Relaxed structures: BaMoS4

Biaxial strain was applied to BaMoS4 in the (001) plane. Positive strain is tensile. The atoms and the rest of the lattice relaxed, so that the only stress is the imposed one.

BaMoS4 (I41/a), relaxed in PBEsol (GPAW):
{"group": "I4_1/a", "origin": 2, "cell": {"a": 6.341, "c": 16.303}, "sites": [["Ba", "4b", 0, 0.25, 0.625], ["Mo", "4a", 0, 0.25, 0.125], ["S", "16f", 0.1011, 0.0132, 0.7981]]}

BaMoS4 (I41/a), +0.8% biaxial strain in the (001) plane, relaxed in HSE06 (VASP):
{"group": "I4_1/a", "origin": 2, "cell": {"a": 6.508, "c": 16.338}, "sites": [["Ba", "4b", 0, 0.25, 0.625], ["Mo", "4a", 0, 0.25, 0.125], ["S", "16f", 0.1066, 0.0037, 0.7995]]}

BaMoS4 (I41/a), +0.8% biaxial strain in the (001) plane, relaxed in PBEsol (GPAW):
{"group": "I4_1/a", "origin": 2, "cell": {"a": 6.392, "c": 16.167}, "sites": [["Ba", "4b", 0, 0.25, 0.625], ["Mo", "4a", 0, 0.25, 0.125], ["S", "16f", 0.1026, 0.0113, 0.7979]]}

BaMoS4 (I41/a), +0.8% biaxial strain in the (001) plane, relaxed in r2SCAN (VASP):
{"group": "I4_1/a", "origin": 2, "cell": {"a": 6.536, "c": 16.196}, "sites": [["Ba", "4b", 0, 0.25, 0.625], ["Mo", "4a", 0, 0.25, 0.125], ["S", "16f", 0.109, 0.0034, 0.7983]]}

BaMoS4 (I41/a), +1.6% biaxial strain in the (001) plane, relaxed in HSE06 (VASP):
{"group": "I4_1/a", "origin": 2, "cell": {"a": 6.56, "c": 16.2}, "sites": [["Ba", "4b", 0, 0.25, 0.625], ["Mo", "4a", 0, 0.25, 0.125], ["S", "16f", 0.1076, 0.0018, 0.7992]]}

BaMoS4 (I41/a), +1.6% biaxial strain in the (001) plane, relaxed in PBEsol (GPAW):
{"group": "I4_1/a", "origin": 2, "cell": {"a": 6.442, "c": 16.03}, "sites": [["Ba", "4b", 0, 0.25, 0.625], ["Mo", "4a", 0, 0.25, 0.125], ["S", "16f", 0.1045, 0.0091, 0.7977]]}

BaMoS4 (I41/a), +1.6% biaxial strain in the (001) plane, relaxed in r2SCAN (VASP):
{"group": "I4_1/a", "origin": 2, "cell": {"a": 6.588, "c": 16.055}, "sites": [["Ba", "4b", 0, 0.25, 0.625], ["Mo", "4a", 0, 0.25, 0.125], ["S", "16f", 0.1101, 0.0016, 0.7981]]}

BaMoS4 (I41/a), +2.4% biaxial strain in the (001) plane, relaxed in HSE06 (VASP):
{"group": "I4_1/a", "origin": 2, "cell": {"a": 6.611, "c": 16.065}, "sites": [["Ba", "4b", 0, 0.25, 0.625], ["Mo", "4a", 0, 0.25, 0.125], ["S", "16f", 0.1084, 0.4999, 0.2011]]}

BaMoS4 (I41/a), +2.4% biaxial strain in the (001) plane, relaxed in PBEsol (GPAW):
{"group": "I4_1/a", "origin": 2, "cell": {"a": 6.493, "c": 15.893}, "sites": [["Ba", "4b", 0, 0.25, 0.625], ["Mo", "4a", 0, 0.25, 0.125], ["S", "16f", 0.1064, 0.0068, 0.7974]]}

BaMoS4 (I41/a), +2.4% biaxial strain in the (001) plane, relaxed in r2SCAN (VASP):
{"group": "I4_1/a", "origin": 2, "cell": {"a": 6.64, "c": 15.918}, "sites": [["Ba", "4b", 0, 0.25, 0.625], ["Mo", "4a", 0, 0.25, 0.125], ["S", "16f", 0.1111, 0.4996, 0.2022]]}

BaMoS4 (I41/a), +2.4% biaxial strain in the (001) plane, other dimensions held, relaxed in HSE06 (VASP):
{"group": "I4_1/a", "origin": 2, "cell": {"a": 6.611, "c": 16.488}, "sites": [["Ba", "4b", 0, 0.25, 0.625], ["Mo", "4a", 0, 0.25, 0.125], ["S", "16f", 0.1072, 0.0001, 0.8004]]}

BaMoS4 (I41/a), +2.4% biaxial strain in the (001) plane, other dimensions held, relaxed in PBEsol (GPAW):
{"group": "I4_1/a", "origin": 2, "cell": {"a": 6.493, "c": 16.302}, "sites": [["Ba", "4b", 0, 0.25, 0.625], ["Mo", "4a", 0, 0.25, 0.125], ["S", "16f", 0.1033, 0.0078, 0.7988]]}

BaMoS4 (I41/a), +2.4% biaxial strain in the (001) plane, other dimensions held, relaxed in r2SCAN (VASP):
{"group": "I4_1/a", "origin": 2, "cell": {"a": 6.64, "c": 16.335}, "sites": [["Ba", "4b", 0, 0.25, 0.625], ["Mo", "4a", 0, 0.25, 0.125], ["S", "16f", 0.1089, 0.0002, 0.7992]]}
